Relaxed structures: TaO2F

In TaO2F, every F atom was replaced by H, Cl or Br. Each began in the structure of TaO2F, and the atoms and the lattice relaxed within its symmetry.

TaO2H (P4/mmm), unstable to distortion according to a learned potential, relaxed in PBE (VASP):
{"group": "P4/mmm", "cell": {"a": 3.885, "c": 3.817}, "sites": [["H", "1b", 0, 0, 0.5], ["O", "2f", 0, 0.5, 0], ["Ta", "1a", 0, 0, 0]]}

TaO2Cl (P4/mmm), unstable to distortion according to a learned potential, relaxed in PBE (VASP):
{"group": "P4/mmm", "cell": {"a": 3.886, "c": 5.001}, "sites": [["Cl", "1b", 0, 0, 0.5], ["O", "2f", 0, 0.5, 0], ["Ta", "1a", 0, 0, 0]]}

TaO2Br (P4/mmm), unstable to distortion according to a learned potential, relaxed in PBE (VASP):
{"group": "P4/mmm", "cell": {"a": 3.889, "c": 5.308}, "sites": [["Br", "1b", 0, 0, 0.5], ["O", "2f", 0, 0.5, 0], ["Ta", "1a", 0, 0, 0]]}

TaO2H (P4/mmm), held on the lattice of TaO2F, relaxed in PBE (VASP):
{"group": "P4/mmm", "cell": {"a": 3.887, "c": 4.109}, "sites": [["H", "1b", 0, 0, 0.5], ["O", "2f", 0, 0.5, 0], ["Ta", "1a", 0, 0, 0]]}
